Relaxed structures: AlSb

In AlSb, one Al atom in 18 was replaced by Zn, Ge or Sn. All runs used one cell of 36 atoms, in which the atoms and the lattice relaxed.

AlSb (P3m1), relaxed in PBE (VASP):
{"group": "P3m1", "cell": {"a": 4.396, "c": 7.228}, "sites": [["Al", "1b", "1/3", "2/3", 0.4997], ["Al", "1c", "2/3", "1/3", 0.9997], ["Sb", "1b", "1/3", "2/3", 0.1255], ["Sb", "1c", "2/3", "1/3", 0.6253]]}

Zn substituting for Al in AlSb (P3m1), 1 in 18, relaxed in PBE (VASP):
{"group": "R3m", "cell": {"a": 13.17, "c": 21.674}, "sites": [["Al", "3a", 0, 0, 0.0552], ["Al", "3a", 0, 0, 0.3889], ["Al", "9b", 0.2198, 0.1099, 0.5551], ["Al", "9b", 0.2217, 0.4433, 0.5546], ["Al", "9b", 0.222, 0.4441, 0.8887], ["Al", "18c", 0.0022, 0.3341, 0.3893], ["Sb", "3a", 0, 0, 0.2639], ["Sb", "3a", 0, 0, 0.599], ["Sb", "3a", 0, 0, 0.9304], ["Sb", "9b", 0.2191, 0.1095, 0.7639], ["Sb", "9b", 0.222, 0.4439, 0.7638], ["Sb", "9b", 0.222, 0.444, 0.0971], ["Sb", "18c", 0.0007, 0.3337, 0.2643], ["Zn", "3a", 0, 0, 0.7215]]}

Ge substituting for Al in AlSb (P3m1), 1 in 18, spin-polarized, relaxed in PBE (VASP):
{"group": "R3m", "cell": {"a": 13.216, "c": 21.689}, "sites": [["Al", "3a", 0, 0, 0.055], ["Al", "3a", 0, 0, 0.3891], ["Al", "9b", 0.2217, 0.4435, 0.2224], ["Al", "9b", 0.2218, 0.4436, 0.5556], ["Al", "9b", 0.222, 0.111, 0.2221], ["Al", "18c", 0.0004, 0.3346, 0.722], ["Ge", "3a", 0, 0, 0.723], ["Sb", "3a", 0, 0, 0.2642], ["Sb", "3a", 0, 0, 0.5954], ["Sb", "3a", 0, 0, 0.9298], ["Sb", "9b", 0.2195, 0.439, 0.4311], ["Sb", "9b", 0.222, 0.111, 0.431], ["Sb", "9b", 0.222, 0.111, 0.0973], ["Sb", "18c", 0.0003, 0.3334, 0.9307]]}

Sn substituting for Al in AlSb (P3m1), 1 in 18, spin-polarized, relaxed in PBE (VASP):
{"group": "R3m", "cell": {"a": 13.293, "c": 21.674}, "sites": [["Al", "3a", 0, 0, 0.0552], ["Al", "3a", 0, 0, 0.3887], ["Al", "9b", 0.221, 0.442, 0.2214], ["Al", "9b", 0.2213, 0.4425, 0.5575], ["Al", "9b", 0.2219, 0.111, 0.2224], ["Al", "18c", 0.001, 0.3364, 0.7219], ["Sb", "3a", 0, 0, 0.2636], ["Sb", "3a", 0, 0, 0.5904], ["Sb", "3a", 0, 0, 0.9294], ["Sb", "9b", 0.2143, 0.4287, 0.4331], ["Sb", "9b", 0.2219, 0.111, 0.097], ["Sb", "9b", 0.2222, 0.1111, 0.4299], ["Sb", "18c", 0.0002, 0.3327, 0.2639], ["Sn", "3a", 0, 0, 0.7241]]}
